Relaxed structures: YPd2ZnGa2

Films of YPd2ZnGa2 with (11-20) faces were cut to different thicknesses. Each has the bulk's composition, and bare surfaces. Indices refer to the conventional cell of the ordered crystal (P-3m1). The in-plane lattice was held at the bulk's, and all atoms relaxed.

YPd2ZnGa2 (P-3m1), relaxed in r2SCAN:
{"group": "P-3m1", "cell": {"a": 4.266, "c": 6.69}, "sites": [["Ga", "2d", "1/3", "2/3", 0.7351], ["Pd", "2d", "1/3", "2/3", 0.3439], ["Y", "1a", 0, 0, 0], ["Zn", "1b", 0, 0, 0.5]]}

YPd2ZnGa2 (P-3m1), relaxed in PBEsol:
{"group": "P-3m1", "cell": {"a": 4.251, "c": 6.563}, "sites": [["Ga", "2d", "1/3", "2/3", 0.7409], ["Pd", "2d", "1/3", "2/3", 0.3439], ["Y", "1a", 0, 0, 0], ["Zn", "1b", 0, 0, 0.5]]}

The (11-20) surface of YPd2ZnGa2 (P-3m1), 4.3 Å film, relaxed in r2SCAN:
12
Lattice="6.6921 0 0 0 7.3889 0 0 0 15.1258" pbc="T T F"
Ga 2.171 1.317 6.406
Pd 4.738 1.256 6.431
Pd 1.954 6.133 6.431
Ga 4.521 6.072 6.406
Zn 3.346 3.694 6.49
Y 0 3.694 6.94
Y 0 0 8.185
Zn 3.346 0 8.636
Pd 1.954 2.439 8.695
Ga 4.521 2.378 8.72
Ga 2.171 5.011 8.72
Pd 4.738 4.95 8.695

The (11-20) surface of YPd2ZnGa2 (P-3m1), 4.3 Å film, relaxed in PBEsol:
12
Lattice="6.5631 0 0 0 7.3634 0 0 0 15.1258" pbc="T T F"
Ga 2.117 1.283 6.39
Pd 4.677 1.277 6.449
Pd 1.886 6.086 6.449
Ga 4.446 6.081 6.39
Zn 3.282 3.682 6.508
Y 0 3.682 6.923
Y 0 0 8.203
Zn 3.282 0 8.618
Pd 1.886 2.405 8.676
Ga 4.446 2.399 8.736
Ga 2.117 4.965 8.736
Pd 4.677 4.959 8.676

The (11-20) surface of YPd2ZnGa2 (P-3m1), 6.4 Å film, relaxed in r2SCAN:
18
Lattice="6.6921 0 0 0 7.3889 0 0 0 17.2515" pbc="T T F"
Ga 1.93 1.258 6.318
Ga 4.762 6.131 6.318
Pd 4.44 1.218 6.54
Zn 3.346 3.694 6.525
Pd 2.252 6.171 6.54
Y 0 3.694 6.716
Y 0 0 8.626
Zn 3.346 0 8.626
Pd 1.992 2.367 8.626
Ga 4.767 2.469 8.626
Ga 1.925 4.92 8.626
Pd 4.7 5.022 8.626
Y 0 3.694 10.535
Pd 4.44 1.218 10.711
Zn 3.346 3.694 10.727
Pd 2.252 6.171 10.711
Ga 1.93 1.258 10.934
Ga 4.762 6.131 10.934

The (11-20) surface of YPd2ZnGa2 (P-3m1), 6.4 Å film, relaxed in PBEsol:
18
Lattice="6.5631 0 0 0 7.3634 0 0 0 17.2515" pbc="T T F"
Ga 1.871 1.231 6.313
Ga 4.692 6.132 6.313
Pd 4.382 1.234 6.538
Zn 3.282 3.682 6.504
Pd 2.181 6.129 6.538
Y 0 3.682 6.722
Y 0 0 8.626
Zn 3.282 0 8.626
Pd 1.915 2.346 8.626
Ga 4.648 2.479 8.626
Ga 1.916 4.884 8.626
Pd 4.648 5.017 8.626
Y 0 3.682 10.53
Pd 4.382 1.234 10.714
Zn 3.282 3.682 10.747
Pd 2.181 6.129 10.714
Ga 1.871 1.231 10.939
Ga 4.692 6.132 10.939

The (11-20) surface of YPd2ZnGa2 (P-3m1), 8.5 Å film, relaxed in r2SCAN:
24
Lattice="6.6921 0 0 0 7.3889 0 0 0 19.3773" pbc="T T F"
Ga 1.983 1.326 6.316
Ga 4.709 6.063 6.316
Pd 4.485 1.168 6.529
Zn 3.346 3.694 6.515
Pd 2.207 6.221 6.529
Y 0 3.694 6.6
Y 0 0 8.55
Zn 3.346 0 8.627
Ga 4.831 2.506 8.565
Ga 1.861 4.883 8.565
Pd 2.099 2.402 8.679
Pd 4.593 4.987 8.679
Pd 4.593 1.292 10.698
Pd 2.099 6.097 10.698
Ga 1.861 1.188 10.813
Y 0 3.694 10.828
Zn 3.346 3.694 10.75
Ga 4.831 6.2 10.813
Y 0 0 12.778
Pd 2.207 2.526 12.848
Pd 4.485 4.863 12.848
Zn 3.346 0 12.863
Ga 4.709 2.369 13.061
Ga 1.983 5.02 13.061

The (11-20) surface of YPd2ZnGa2 (P-3m1), 8.5 Å film, relaxed in PBEsol:
24
Lattice="6.5631 0 0 0 7.3634 0 0 0 19.3773" pbc="T T F"
Ga 1.907 1.287 6.311
Ga 4.657 6.076 6.311
Pd 4.412 1.189 6.546
Zn 3.282 3.682 6.526
Pd 2.152 6.174 6.546
Y 0 3.682 6.607
Y 0 0 8.539
Zn 3.282 0 8.644
Ga 4.752 2.498 8.592
Ga 1.811 4.865 8.592
Pd 2.031 2.388 8.652
Pd 4.533 4.976 8.652
Pd 4.533 1.294 10.726
Zn 3.282 3.682 10.733
Pd 2.031 6.069 10.726
Ga 1.811 1.183 10.786
Y 0 3.682 10.838
Ga 4.752 6.18 10.786
Y 0 0 12.77
Pd 2.152 2.492 12.831
Pd 4.412 4.871 12.831
Zn 3.282 0 12.851
Ga 4.657 2.394 13.066
Ga 1.907 4.969 13.066
